Relaxed structures: ScCu2Al3

The amount of Hf in ScCu2Al3 was varied, by putting it in place of one Sc atom in cells of 54, 36 and 24 atoms. In each cell the atoms and the lattice relaxed.

Hf substituting for Sc in ScCu2Al3 (P6/mmm), 11.1% Hf, relaxed in r2SCAN:
{"group": "P6/mmm", "cell": {"a": 9.008, "c": 11.93}, "sites": [["Al", "3g", 0, 0.5, 0.5], ["Al", "6i", 0, 0.5, 0.1647], ["Al", "6m", 0.1666, 0.3332, 0.5], ["Al", "12o", 0.166, 0.332, 0.1666], ["Cu", "6j", 0, 0.3283, 0], ["Cu", "12n", 0, 0.3337, 0.3329], ["Hf", "1a", 0, 0, 0], ["Sc", "2c", "1/3", "2/3", 0], ["Sc", "2e", 0, 0, 0.3299], ["Sc", "4h", "1/3", "2/3", 0.3333]]}

Hf substituting for Sc in ScCu2Al3 (P6/mmm), 11.1% Hf, relaxed in PBEsol:
{"group": "P6/mmm", "cell": {"a": 8.988, "c": 11.89}, "sites": [["Al", "3g", 0, 0.5, 0.5], ["Al", "6i", 0, 0.5, 0.1636], ["Al", "6m", 0.1665, 0.3331, 0.5], ["Al", "12o", 0.1661, 0.3323, 0.1672], ["Cu", "6j", 0, 0.3259, 0], ["Cu", "12n", 0, 0.3349, 0.333], ["Hf", "1a", 0, 0, 0], ["Sc", "2c", "1/3", "2/3", 0], ["Sc", "2e", 0, 0, 0.3308], ["Sc", "4h", "1/3", "2/3", 0.333]]}

Hf substituting for Sc in ScCu2Al3 (P6/mmm), 11.1% Hf, relaxed in HSE06:
{"group": "P6/mmm", "cell": {"a": 9.047, "c": 11.999}, "sites": [["Al", "3g", 0, 0.5, 0.5], ["Al", "6i", 0, 0.5, 0.1652], ["Al", "6m", 0.1667, 0.3333, 0.5], ["Al", "12o", 0.1659, 0.3318, 0.1661], ["Cu", "6j", 0, 0.3294, 0], ["Cu", "12n", 0, 0.333, 0.3329], ["Hf", "1a", 0, 0, 0], ["Sc", "2c", "1/3", "2/3", 0], ["Sc", "2e", 0, 0, 0.3294], ["Sc", "4h", "1/3", "2/3", 0.3336]]}

Hf substituting for Sc in ScCu2Al3 (P6/mmm), 16.7% Hf, relaxed in r2SCAN:
{"group": "R-3m", "cell": {"a": 9.007, "c": 23.834}, "sites": [["Al", "18h", 0.0001, 0.5001, 0.0825], ["Al", "18h", 0.0013, 0.5007, 0.5832], ["Al", "18h", 0.0013, 0.5007, 0.7499], ["Cu", "18f", 0, 0.3288, 0], ["Cu", "18g", 0, 0.3324, 0.5], ["Hf", "3a", 0, 0, 0], ["Sc", "3b", 0, 0, 0.5], ["Sc", "6c", 0, 0, 0.1644], ["Sc", "6c", 0, 0, 0.3332]]}

Hf substituting for Sc in ScCu2Al3 (P6/mmm), 16.7% Hf, relaxed in PBEsol:
{"group": "R-3m", "cell": {"a": 8.989, "c": 23.746}, "sites": [["Al", "18h", 0.0004, 0.5002, 0.082], ["Al", "18h", 0.0006, 0.5003, 0.5827], ["Al", "18h", 0.0015, 0.5008, 0.75], ["Cu", "18f", 0, 0.3264, 0], ["Cu", "18g", 0, 0.3306, 0.5], ["Hf", "3a", 0, 0, 0], ["Sc", "3b", 0, 0, 0.5], ["Sc", "6c", 0, 0, 0.165], ["Sc", "6c", 0, 0, 0.333]]}

Hf substituting for Sc in ScCu2Al3 (P6/mmm), 16.7% Hf, relaxed in HSE06:
{"group": "R-3m", "cell": {"a": 9.045, "c": 23.976}, "sites": [["Al", "18h", 0, 0.5, 0.0827], ["Al", "18h", 0.0013, 0.5006, 0.7498], ["Al", "18h", 0.0018, 0.5009, 0.5835], ["Cu", "18f", 0, 0.3302, 0], ["Cu", "18g", 0, 0.3332, 0.5], ["Hf", "3a", 0, 0, 0], ["Sc", "3b", 0, 0, 0.5], ["Sc", "6c", 0, 0, 0.1639], ["Sc", "6c", 0, 0, 0.3332]]}

Hf substituting for Sc in ScCu2Al3 (P6/mmm), 25% Hf, relaxed in r2SCAN:
{"group": "Fmmm", "cell": {"a": 7.943, "b": 10.385, "c": 17.983}, "sites": [["Al", "8d", 0.25, 0, 0.25], ["Al", "8e", 0.25, 0.25, 0], ["Al", "32p", 0.2491, 0.1244, 0.1241], ["Cu", "8i", 0, 0, 0.1661], ["Cu", "8i", 0, 0, 0.3341], ["Cu", "16m", 0, 0.25, 0.0825], ["Hf", "4a", 0, 0, 0], ["Sc", "4b", 0, 0, 0.5], ["Sc", "8c", 0, 0.25, 0.25]]}

Hf substituting for Sc in ScCu2Al3 (P6/mmm), 25% Hf, relaxed in PBEsol:
{"group": "Fmmm", "cell": {"a": 7.916, "b": 10.362, "c": 17.942}, "sites": [["Al", "8d", 0.25, 0, 0.25], ["Al", "8e", 0.25, 0.25, 0], ["Al", "32p", 0.2491, 0.1245, 0.1242], ["Cu", "8i", 0, 0, 0.1661], ["Cu", "8i", 0, 0, 0.3341], ["Cu", "16m", 0, 0.25, 0.4175], ["Hf", "4a", 0, 0, 0], ["Sc", "4b", 0, 0, 0.5], ["Sc", "8c", 0, 0.25, 0.25]]}

Hf substituting for Sc in ScCu2Al3 (P6/mmm), 25% Hf, relaxed in HSE06:
{"group": "Fmmm", "cell": {"a": 7.986, "b": 10.431, "c": 18.062}, "sites": [["Al", "8d", 0.25, 0, 0.25], ["Al", "8e", 0.25, 0.25, 0], ["Al", "32p", 0.248, 0.1244, 0.1241], ["Cu", "8i", 0, 0, 0.1666], ["Cu", "8i", 0, 0, 0.3345], ["Cu", "16m", 0, 0.2486, 0.4175], ["Hf", "4a", 0, 0, 0], ["Sc", "4b", 0, 0, 0.5], ["Sc", "8c", 0, 0.25, 0.25]]}
